Crystal record: RhCuAl6 (P4/mmm)

The starting structure is that of CuAl3 (P4/mmm), with 1/2 of the Cu replaced by Rh in one ordered arrangement.

How was it computed?
PBEsol: plane-wave DFT (VASP), gave the structure
PET-OMat-S: machine-learned potential, relaxed for itself
LDA: plane-wave DFT (our DFT code), relaxed for itself

Computing times, on virtual CPUs of a shared Intel Xeon (Granite Rapids) server
Method | k-points | One run
PBEsol (VASP) | 13×13×3 | not given
LDA (our DFT code) | 13×13×3 | 12 s on 1 CPU
r2SCAN (our DFT code) | 13×13×3 | 28 s on 1 CPU
PET-OMat-S | n/a | under 1 s on 1 CPU
One run is the wall time to compute the 8-atom cell from scratch, at fixed geometry with those k-points, plus any analysis of its bands, orbitals and charges, which differs between methods.

The density of states is a broadened average over interpolated bands, and can be 20% or more from the value at the Fermi level itself.

Where are the atoms?
The crystal is tetragonal (P4/mmm). Its primitive cell in extended XYZ format, in Å:
8
Lattice="2.8027 0 0 0 2.8027 0 0 0 15.1803" pbc="T T T"
Al 0 0 3.832
Al 1.401 1.401 1.689
Al 1.401 1.401 5.966
Al 0 0 11.349
Al 1.401 1.401 9.215
Al 1.401 1.401 13.492
Cu 0 0 0
Rh 0 0 7.59

What is known of its stability?
At 0 K, PET-OMat-S finds no imaginary vibration in a supercell of 32 atoms.

What does the calculation predict?
Property | PBEsol | PET-OMat-S | LDA
Formation energy (eV/atom) | −0.300 | −0.293 | −0.307
Volume per atom (Å³) | 14.91 | 15.12 | 14.52
Bulk modulus (GPa) | n/a | 100 | n/a
Density of states at E_F (states/eV per atom) | 0.34 | n/a | 0.33

It has no band gap in PBEsol.